Relaxed structures: ZrNbGa

Superlattices of ZrNbGa and ZrNbAl were built with (001) interfaces. Each has n planes of Ga and then n of Al, and n was varied. Indices refer to the conventional cell of the ordered crystal (P4/nmm). Each stands free: its atoms and lattice relaxed, so the two kinds of layer share one in-plane lattice. The two pure crystals are given unstrained, in the same structure.

ZrNbGa (P4/nmm), relaxed in PBEsol (VASP):
{"group": "P4/nmm", "origin": 2, "cell": {"a": 3.823, "c": 7.556}, "sites": [["Ga", "2c", 0.25, 0.25, 0.2673], ["Nb", "2a", 0.25, 0.75, 0], ["Zr", "2c", 0.25, 0.25, 0.6407]]}

ZrNbGa (P4/nmm), relaxed in SG4 (VASP):
{"group": "P4/nmm", "origin": 2, "cell": {"a": 3.827, "c": 7.559}, "sites": [["Ga", "2c", 0.25, 0.25, 0.2669], ["Nb", "2a", 0.25, 0.75, 0], ["Zr", "2c", 0.25, 0.25, 0.6408]]}

ZrNbGa (P4/nmm), relaxed in SCAN (VASP):
{"group": "P4/nmm", "origin": 2, "cell": {"a": 3.855, "c": 7.575}, "sites": [["Ga", "2c", 0.25, 0.25, 0.2675], ["Nb", "2a", 0.25, 0.75, 0], ["Zr", "2c", 0.25, 0.25, 0.642]]}

Zr2Nb2AlGa (P4mm), 1 + 1 superlattice, unstable to distortion according to a learned potential, relaxed in PBEsol (VASP):
{"group": "P4mm", "cell": {"a": 3.835, "c": 7.614}, "sites": [["Al", "1b", 0.5, 0.5, 0.7346], ["Ga", "1a", 0, 0, 0.2662], ["Nb", "2c", 0, 0.5, 0.0013], ["Zr", "1a", 0, 0, 0.6384], ["Zr", "1b", 0.5, 0.5, 0.3583]]}

Zr2Nb2AlGa (P4mm), 1 + 1 superlattice, unstable to distortion according to a learned potential, relaxed in SG4 (VASP):
{"group": "P4mm", "cell": {"a": 3.839, "c": 7.616}, "sites": [["Al", "1b", 0.5, 0.5, 0.735], ["Ga", "1a", 0, 0, 0.2657], ["Nb", "2c", 0, 0.5, 0.0013], ["Zr", "1a", 0, 0, 0.6386], ["Zr", "1b", 0.5, 0.5, 0.3581]]}

Zr2Nb2AlGa (P4mm), 1 + 1 superlattice, unstable to distortion according to a learned potential, relaxed in SCAN (VASP):
{"group": "P4mm", "cell": {"a": 3.864, "c": 7.641}, "sites": [["Al", "1b", 0.5, 0.5, 0.735], ["Ga", "1a", 0, 0, 0.2665], ["Nb", "2c", 0, 0.5, 0.0007], ["Zr", "1a", 0, 0, 0.6394], ["Zr", "1b", 0.5, 0.5, 0.3576]]}

Zr2Nb2AlGa (P4/nmm), 2 + 2 superlattice, relaxed in PBEsol (VASP):
{"group": "P4/nmm", "origin": 2, "cell": {"a": 3.838, "c": 15.21}, "sites": [["Al", "2c", 0.25, 0.25, 0.6339], ["Ga", "2c", 0.25, 0.25, 0.1323], ["Nb", "2a", 0.25, 0.75, 0], ["Nb", "2b", 0.25, 0.75, 0.5], ["Zr", "2c", 0.25, 0.25, 0.3184], ["Zr", "2c", 0.25, 0.25, 0.8226]]}

Zr2Nb2AlGa (P4/nmm), 2 + 2 superlattice, relaxed in SG4 (VASP):
{"group": "P4/nmm", "origin": 2, "cell": {"a": 3.842, "c": 15.211}, "sites": [["Al", "2c", 0.25, 0.25, 0.6337], ["Ga", "2c", 0.25, 0.25, 0.1321], ["Nb", "2a", 0.25, 0.75, 0], ["Nb", "2b", 0.25, 0.75, 0.5], ["Zr", "2c", 0.25, 0.25, 0.3186], ["Zr", "2c", 0.25, 0.25, 0.8227]]}

ZrNbAl (P4/nmm), unstable to distortion according to a learned potential, relaxed in PBEsol (VASP):
{"group": "P4/nmm", "origin": 2, "cell": {"a": 3.848, "c": 7.672}, "sites": [["Al", "2c", 0.25, 0.25, 0.2643], ["Nb", "2a", 0.25, 0.75, 0], ["Zr", "2c", 0.25, 0.25, 0.6395]]}

ZrNbAl (P4/nmm), unstable to distortion according to a learned potential, relaxed in SG4 (VASP):
{"group": "P4/nmm", "origin": 2, "cell": {"a": 3.853, "c": 7.671}, "sites": [["Al", "2c", 0.25, 0.25, 0.264], ["Nb", "2a", 0.25, 0.75, 0], ["Zr", "2c", 0.25, 0.25, 0.6399]]}

ZrNbAl (P4/nmm), unstable to distortion according to a learned potential, relaxed in SCAN (VASP):
{"group": "P4/nmm", "origin": 2, "cell": {"a": 3.875, "c": 7.708}, "sites": [["Al", "2c", 0.25, 0.25, 0.2633], ["Nb", "2a", 0.25, 0.75, 0], ["Zr", "2c", 0.25, 0.25, 0.6399]]}
